Relaxed structures: V5W3

In V5W3, a fraction x of the V atoms was replaced by Nb. Every composition used one cell of 8 atoms with 5 of these sites, and the atoms and the lattice relaxed.

V5W3 (Cmmm), relaxed in PBEsol (our DFT code):
{"group": "Cmmm", "cell": {"a": 8.436, "b": 8.718, "c": 3.041}, "sites": [["V", "2a", 0, 0, 0], ["V", "4e", 0.25, 0.25, 0], ["V", "4h", 0.2494, 0, 0.5], ["W", "2b", 0, 0.5, 0], ["W", "4j", 0, 0.2448, 0.5]]}

V5W3 (Cmmm), relaxed in rVV10 (VASP):
{"group": "Cmmm", "cell": {"a": 8.589, "b": 8.859, "c": 3.098}, "sites": [["V", "2a", 0, 0, 0], ["V", "4e", 0.25, 0.25, 0], ["V", "4h", 0.2486, 0, 0.5], ["W", "2b", 0, 0.5, 0], ["W", "4j", 0, 0.2446, 0.5]]}

V5W3 (Cmmm), relaxed in rMS-RPBEl (VASP):
{"group": "Cmmm", "cell": {"a": 8.5, "b": 8.791, "c": 3.062}, "sites": [["V", "2a", 0, 0, 0], ["V", "4e", 0.25, 0.25, 0], ["V", "4h", 0.2498, 0, 0.5], ["W", "2b", 0, 0.5, 0], ["W", "4j", 0, 0.2451, 0.5]]}

V5W3 (Cmmm), relaxed in r2SCAN+SOC (our DFT code):
{"group": "Cmmm", "cell": {"a": 8.473, "b": 8.791, "c": 3.06}, "sites": [["V", "2a", 0, 0, 0], ["V", "4e", 0.25, 0.25, 0], ["V", "4h", 0.2496, 0, 0.5], ["W", "2b", 0, 0.5, 0], ["W", "4j", 0, 0.2451, 0.5]]}

V5W3 (Cmmm), relaxed in HSE06 (our DFT code):
{"group": "Cmmm", "cell": {"a": 8.343, "b": 8.892, "c": 3.043}, "sites": [["V", "2a", 0, 0, 0], ["V", "4e", 0.25, 0.25, 0], ["V", "4h", 0.2486, 0, 0.5], ["W", "2b", 0, 0.5, 0], ["W", "4j", 0, 0.2449, 0.5]]}

V5W3 (Cmmm), relaxed in HISS (our DFT code):
{"group": "Cmmm", "cell": {"a": 8.216, "b": 8.977, "c": 3.049}, "sites": [["V", "2a", 0, 0, 0], ["V", "4e", 0.25, 0.25, 0], ["V", "4h", 0.2465, 0, 0.5], ["W", "2b", 0, 0.5, 0], ["W", "4j", 0, 0.2459, 0.5]]}

Nb2V3W3 (Cmmm), relaxed in PBEsol (our DFT code):
{"group": "Cmmm", "cell": {"a": 8.689, "b": 8.915, "c": 3.124}, "sites": [["Nb", "4e", 0.25, 0.25, 0], ["V", "2a", 0, 0, 0], ["V", "4j", 0, 0.2504, 0.5], ["W", "2b", 0, 0.5, 0], ["W", "4h", 0.2459, 0, 0.5]]}

Nb2V3W3 (Cmmm), relaxed in r2SCAN+SOC (our DFT code):
{"group": "Cmmm", "cell": {"a": 8.72, "b": 9.009, "c": 3.144}, "sites": [["Nb", "4e", 0.25, 0.25, 0], ["V", "2a", 0, 0, 0], ["V", "4j", 0, 0.2506, 0.5], ["W", "2b", 0, 0.5, 0], ["W", "4h", 0.2462, 0, 0.5]]}

Nb2V3W3 (Cmmm), relaxed in HSE06 (our DFT code):
{"group": "Cmmm", "cell": {"a": 8.585, "b": 9.093, "c": 3.134}, "sites": [["Nb", "4e", 0.25, 0.25, 0], ["V", "2a", 0, 0, 0], ["V", "4j", 0, 0.2514, 0.5], ["W", "2b", 0, 0.5, 0], ["W", "4h", 0.2451, 0, 0.5]]}

Nb2V3W3 (Cmmm), relaxed in HISS (our DFT code):
{"group": "Cmmm", "cell": {"a": 8.471, "b": 9.182, "c": 3.148}, "sites": [["Nb", "4e", 0.25, 0.25, 0], ["V", "2a", 0, 0, 0], ["V", "4j", 0, 0.2528, 0.5], ["W", "2b", 0, 0.5, 0], ["W", "4h", 0.2446, 0, 0.5]]}

Nb3V2W3 (Cmmm), relaxed in PBEsol (our DFT code):
{"group": "Cmmm", "cell": {"a": 8.924, "b": 8.93, "c": 3.148}, "sites": [["Nb", "2a", 0, 0, 0], ["Nb", "4e", 0.25, 0.25, 0], ["V", "4h", 0.2458, 0.5, 0.5], ["W", "2b", 0, 0.5, 0], ["W", "4j", 0, 0.2529, 0.5]]}

Nb3V2W3 (Cmmm), relaxed in rVV10 (VASP):
{"group": "Cmmm", "cell": {"a": 9.085, "b": 9.094, "c": 3.206}, "sites": [["Nb", "2a", 0, 0, 0], ["Nb", "4e", 0.25, 0.25, 0], ["V", "4h", 0.2457, 0.5, 0.5], ["W", "2b", 0, 0.5, 0], ["W", "4j", 0, 0.253, 0.5]]}

Nb3V2W3 (Cmmm), relaxed in rMS-RPBEl (VASP):
{"group": "Cmmm", "cell": {"a": 8.974, "b": 8.987, "c": 3.161}, "sites": [["Nb", "2a", 0, 0, 0], ["Nb", "4e", 0.25, 0.25, 0], ["V", "4h", 0.2462, 0.5, 0.5], ["W", "2b", 0, 0.5, 0], ["W", "4j", 0, 0.2534, 0.5]]}

Nb3V2W3 (Cmmm), relaxed in r2SCAN+SOC (our DFT code):
{"group": "Cmmm", "cell": {"a": 8.988, "b": 9.006, "c": 3.168}, "sites": [["Nb", "2a", 0, 0, 0], ["Nb", "4e", 0.25, 0.25, 0], ["V", "4h", 0.2447, 0.5, 0.5], ["W", "2b", 0, 0.5, 0], ["W", "4j", 0, 0.2533, 0.5]]}

Nb3V2W3 (Cmmm), relaxed in HSE06 (our DFT code):
{"group": "Cmmm", "cell": {"a": 8.835, "b": 9.123, "c": 3.15}, "sites": [["Nb", "2a", 0, 0, 0], ["Nb", "4e", 0.25, 0.25, 0], ["V", "4h", 0.2433, 0.5, 0.5], ["W", "2b", 0, 0.5, 0], ["W", "4j", 0, 0.2519, 0.5]]}

Nb3V2W3 (Cmmm), relaxed in HISS (our DFT code):
{"group": "Cmmm", "cell": {"a": 8.744, "b": 9.219, "c": 3.15}, "sites": [["Nb", "2a", 0, 0, 0], ["Nb", "4e", 0.25, 0.25, 0], ["V", "4h", 0.2425, 0.5, 0.5], ["W", "2b", 0, 0.5, 0], ["W", "4j", 0, 0.2523, 0.5]]}

Nb4VW3 (Cmmm), relaxed in PBEsol (our DFT code):
{"group": "Cmmm", "cell": {"a": 8.966, "b": 9.055, "c": 3.18}, "sites": [["Nb", "4e", 0.25, 0.25, 0], ["Nb", "4j", 0, 0.2479, 0.5], ["V", "2a", 0, 0, 0], ["W", "2b", 0, 0.5, 0], ["W", "4h", 0.2486, 0, 0.5]]}

Nb4VW3 (Cmmm), relaxed in r2SCAN+SOC (our DFT code):
{"group": "Cmmm", "cell": {"a": 9.016, "b": 9.133, "c": 3.205}, "sites": [["Nb", "4e", 0.25, 0.25, 0], ["Nb", "4j", 0, 0.2482, 0.5], ["V", "2a", 0, 0, 0], ["W", "2b", 0, 0.5, 0], ["W", "4h", 0.2489, 0, 0.5]]}

Nb4VW3 (Cmmm), relaxed in HSE06 (our DFT code):
{"group": "Cmmm", "cell": {"a": 8.962, "b": 9.111, "c": 3.195}, "sites": [["Nb", "4e", 0.25, 0.25, 0], ["Nb", "4j", 0, 0.2476, 0.5], ["V", "2a", 0, 0, 0], ["W", "2b", 0, 0.5, 0], ["W", "4h", 0.2482, 0, 0.5]]}

Nb4VW3 (Cmmm), relaxed in HISS (our DFT code):
{"group": "Cmmm", "cell": {"a": 8.793, "b": 9.28, "c": 3.195}, "sites": [["Nb", "4e", 0.25, 0.25, 0], ["Nb", "4j", 0, 0.2504, 0.5], ["V", "2a", 0, 0, 0], ["W", "2b", 0, 0.5, 0], ["W", "4h", 0.2463, 0, 0.5]]}

Nb5W3 (Cmmm), relaxed in PBEsol (our DFT code):
{"group": "Cmmm", "cell": {"a": 9.104, "b": 9.133, "c": 3.207}, "sites": [["Nb", "2a", 0, 0, 0], ["Nb", "4e", 0.25, 0.25, 0], ["Nb", "4j", 0, 0.2522, 0.5], ["W", "2b", 0, 0.5, 0], ["W", "4h", 0.2465, 0.5, 0.5]]}

Nb5W3 (Cmmm), relaxed in rVV10 (VASP):
{"group": "Cmmm", "cell": {"a": 9.279, "b": 9.302, "c": 3.266}, "sites": [["Nb", "2a", 0, 0, 0], ["Nb", "4e", 0.25, 0.25, 0], ["Nb", "4j", 0, 0.2525, 0.5], ["W", "2b", 0, 0.5, 0], ["W", "4h", 0.2465, 0.5, 0.5]]}

Nb5W3 (Cmmm), relaxed in rMS-RPBEl (VASP):
{"group": "Cmmm", "cell": {"a": 9.154, "b": 9.175, "c": 3.221}, "sites": [["Nb", "2a", 0, 0, 0], ["Nb", "4e", 0.25, 0.25, 0], ["Nb", "4j", 0, 0.2528, 0.5], ["W", "2b", 0, 0.5, 0], ["W", "4h", 0.2464, 0.5, 0.5]]}

Nb5W3 (Cmmm), relaxed in r2SCAN+SOC (our DFT code):
{"group": "Cmmm", "cell": {"a": 9.17, "b": 9.213, "c": 3.23}, "sites": [["Nb", "2a", 0, 0, 0], ["Nb", "4e", 0.25, 0.25, 0], ["Nb", "4j", 0, 0.2527, 0.5], ["W", "2b", 0, 0.5, 0], ["W", "4h", 0.246, 0.5, 0.5]]}

Nb5W3 (Cmmm), relaxed in HSE06 (our DFT code):
{"group": "Cmmm", "cell": {"a": 9.15, "b": 9.174, "c": 3.216}, "sites": [["Nb", "2a", 0, 0, 0], ["Nb", "4e", 0.25, 0.25, 0], ["Nb", "4j", 0, 0.253, 0.5], ["W", "2b", 0, 0.5, 0], ["W", "4h", 0.2464, 0.5, 0.5]]}

Nb5W3 (Cmmm), relaxed in HISS (our DFT code):
{"group": "Cmmm", "cell": {"a": 9.059, "b": 9.277, "c": 3.212}, "sites": [["Nb", "2a", 0, 0, 0], ["Nb", "4e", 0.25, 0.25, 0], ["Nb", "4h", 0.2452, 0.5, 0.5], ["W", "2b", 0, 0.5, 0], ["W", "4j", 0, 0.2528, 0.5]]}
